Relaxed structures: In7NP3As3

Biaxial strain was applied to In7NP3As3 in the (001) plane. Positive strain is tensile. Indices refer to the conventional cell of the ordered crystal (Imm2). On the tetragonal axes of the simpler crystal in which P and As aren't told apart, (001) is of the type {001}. The atoms and the rest of the lattice relaxed, so that the only stress is the imposed one.

In7NP3As3 (Imm2), -0.75% biaxial strain in the (001) plane, relaxed in PBEsol (VASP):
{"group": "Imm2", "cell": {"a": 4.113, "b": 4.116, "c": 40.807}, "sites": [["As", "2a", 0, 0, 0.4327], ["As", "2a", 0, 0, 0.704], ["As", "2a", 0, 0, 0.8547], ["In", "2b", 0, 0.5, 0.0446], ["In", "2b", 0, 0.5, 0.1652], ["In", "2b", 0, 0.5, 0.3156], ["In", "2b", 0, 0.5, 0.4717], ["In", "2b", 0, 0.5, 0.6167], ["In", "2b", 0, 0.5, 0.7426], ["In", "2b", 0, 0.5, 0.8936], ["N", "2a", 0, 0, 0.1408], ["P", "2a", 0, 0, 0.0081], ["P", "2a", 0, 0, 0.2792], ["P", "2a", 0, 0, 0.5806]]}

In7NP3As3 (Imm2), +0.75% biaxial strain in the (001) plane, relaxed in PBEsol (VASP):
{"group": "Imm2", "cell": {"a": 4.175, "b": 4.178, "c": 40.071}, "sites": [["As", "2b", 0, 0.5, 0.4328], ["As", "2b", 0, 0.5, 0.7035], ["As", "2b", 0, 0.5, 0.8546], ["In", "2a", 0, 0, 0.045], ["In", "2a", 0, 0, 0.1647], ["In", "2a", 0, 0, 0.3154], ["In", "2a", 0, 0, 0.4719], ["In", "2a", 0, 0, 0.6171], ["In", "2a", 0, 0, 0.7422], ["In", "2a", 0, 0, 0.8937], ["N", "2b", 0, 0.5, 0.1407], ["P", "2b", 0, 0.5, 0.0084], ["P", "2b", 0, 0.5, 0.2789], ["P", "2b", 0, 0.5, 0.5811]]}

In7NP3As3 (Imm2), +1.5% biaxial strain in the (001) plane, relaxed in PBEsol (VASP):
{"group": "Imm2", "cell": {"a": 4.206, "b": 4.209, "c": 39.698}, "sites": [["As", "2a", 0, 0, 0.4329], ["As", "2a", 0, 0, 0.7033], ["As", "2a", 0, 0, 0.8545], ["In", "2b", 0, 0.5, 0.0452], ["In", "2b", 0, 0.5, 0.1644], ["In", "2b", 0, 0.5, 0.3153], ["In", "2b", 0, 0.5, 0.4721], ["In", "2b", 0, 0.5, 0.6173], ["In", "2b", 0, 0.5, 0.742], ["In", "2b", 0, 0.5, 0.8937], ["N", "2a", 0, 0, 0.1406], ["P", "2a", 0, 0, 0.0086], ["P", "2a", 0, 0, 0.2787], ["P", "2a", 0, 0, 0.5814]]}

In7NP3As3 (Imm2), +1.5% biaxial strain in the (001) plane, other dimensions held, relaxed in PBEsol (VASP):
{"group": "Imm2", "cell": {"a": 4.206, "b": 4.209, "c": 40.442}, "sites": [["As", "2b", 0, 0.5, 0.4328], ["As", "2b", 0, 0.5, 0.7036], ["As", "2b", 0, 0.5, 0.8546], ["In", "2a", 0, 0, 0.0449], ["In", "2a", 0, 0, 0.1648], ["In", "2a", 0, 0, 0.3155], ["In", "2a", 0, 0, 0.4719], ["In", "2a", 0, 0, 0.6169], ["In", "2a", 0, 0, 0.7423], ["In", "2a", 0, 0, 0.8937], ["N", "2b", 0, 0.5, 0.1407], ["P", "2b", 0, 0.5, 0.0084], ["P", "2b", 0, 0.5, 0.279], ["P", "2b", 0, 0.5, 0.581]]}
